Relaxed structures: NbPtTe4

Hydrostatic pressure was applied to NbPtTe4. The atoms and the lattice relaxed at each pressure.

NbPtTe4 (P2/m), at 1.5 GPa, relaxed in r2SCAN+D3(BJ) (VASP):
{"group": "P2/m", "cell": {"a": 5.849, "b": 3.847, "c": 6.95, "beta": 90.57}, "sites": [["Nb", "1f", 0, 0.5, 0.5], ["Pt", "1a", 0, 0, 0], ["Te", "2m", 0.2746, 0, 0.325], ["Te", "2n", 0.2525, 0.5, 0.8383]]}

NbPtTe4 (P2/m), at 1.5 GPa, relaxed in PBE+D3(BJ) (VASP):
{"group": "P2/m", "cell": {"a": 5.681, "b": 3.79, "c": 6.975, "beta": 91.4}, "sites": [["Nb", "1f", 0, 0.5, 0.5], ["Pt", "1a", 0, 0, 0], ["Te", "2m", 0.2861, 0, 0.3294], ["Te", "2n", 0.2614, 0.5, 0.8386]]}

NbPtTe4 (P2/m), at 3 GPa, relaxed in r2SCAN+D3(BJ) (VASP):
{"group": "P2/m", "cell": {"a": 5.742, "b": 3.821, "c": 6.929, "beta": 90.69}, "sites": [["Nb", "1f", 0, 0.5, 0.5], ["Pt", "1a", 0, 0, 0], ["Te", "2m", 0.2799, 0, 0.3261], ["Te", "2n", 0.2567, 0.5, 0.8384]]}

NbPtTe4 (P2/m), at 3 GPa, relaxed in PBE+D3(BJ) (VASP):
{"group": "P2/m", "cell": {"a": 5.624, "b": 3.764, "c": 6.939, "beta": 91.44}, "sites": [["Nb", "1f", 0, 0.5, 0.5], ["Pt", "1a", 0, 0, 0], ["Te", "2m", 0.2893, 0, 0.3298], ["Te", "2n", 0.2646, 0.5, 0.8384]]}

NbPtTe4 (P2/m), at 4.5 GPa, relaxed in r2SCAN+D3(BJ) (VASP):
{"group": "P2/m", "cell": {"a": 5.666, "b": 3.797, "c": 6.904, "beta": 90.81}, "sites": [["Nb", "1f", 0, 0.5, 0.5], ["Pt", "1a", 0, 0, 0], ["Te", "2m", 0.2841, 0, 0.327], ["Te", "2n", 0.2601, 0.5, 0.8385]]}

NbPtTe4 (P2/m), at 4.5 GPa, relaxed in PBE+D3(BJ) (VASP):
{"group": "P2/m", "cell": {"a": 5.58, "b": 3.741, "c": 6.903, "beta": 91.46}, "sites": [["Nb", "1f", 0, 0.5, 0.5], ["Pt", "1a", 0, 0, 0], ["Te", "2m", 0.292, 0, 0.3301], ["Te", "2n", 0.2673, 0.5, 0.8382]]}
